Relaxed structures: W2MoN3

In W2MoN3, one N atom in 12 (next to 6 W) was replaced by B, C or S. All runs used one cell of 24 atoms, in which the atoms and the lattice relaxed.

B substituting for N (next to 6 W) in W2MoN3 (P-6m2), 1 in 12, relaxed in PBEsol (Quantum ESPRESSO):
{"group": "P-6m2", "cell": {"a": 5.722, "c": 8.543}, "sites": [["B", "1a", 0, 0, 0], ["Mo", "1f", "2/3", "1/3", 0.5], ["Mo", "3k", 0.1696, 0.3391, 0.5], ["N", "2g", 0, 0, 0.3296], ["N", "3j", 0.003, 0.5015, 0], ["N", "6n", 0.5024, 0.0048, 0.3283], ["W", "2i", "2/3", "1/3", 0.1665], ["W", "6n", 0.1674, 0.3347, 0.1676]]}

C substituting for N (next to 6 W) in W2MoN3 (P-6m2), 1 in 12, relaxed in PBEsol (Quantum ESPRESSO):
{"group": "P-6m2", "cell": {"a": 5.704, "c": 8.557}, "sites": [["C", "1a", 0, 0, 0], ["Mo", "1f", "2/3", "1/3", 0.5], ["Mo", "3k", 0.1705, 0.3409, 0.5], ["N", "2g", 0, 0, 0.329], ["N", "3j", 0.0013, 0.5007, 0], ["N", "6n", 0.5016, 0.0031, 0.3265], ["W", "2i", "2/3", "1/3", 0.1662], ["W", "6n", 0.1661, 0.3321, 0.1665]]}

S substituting for N (next to 6 W) in W2MoN3 (P-6m2), 1 in 12, relaxed in PBEsol (Quantum ESPRESSO):
{"group": "P-6m2", "cell": {"a": 5.759, "c": 8.668}, "sites": [["Mo", "1f", "2/3", "1/3", 0.5], ["Mo", "3k", 0.1687, 0.3375, 0.5], ["N", "2g", 0, 0, 0.3366], ["N", "3j", 0.5002, 0.0004, 0], ["N", "6n", 0.5035, 0.0071, 0.3355], ["S", "1a", 0, 0, 0], ["W", "2i", "2/3", "1/3", 0.1708], ["W", "6n", 0.1753, 0.3506, 0.1767]]}
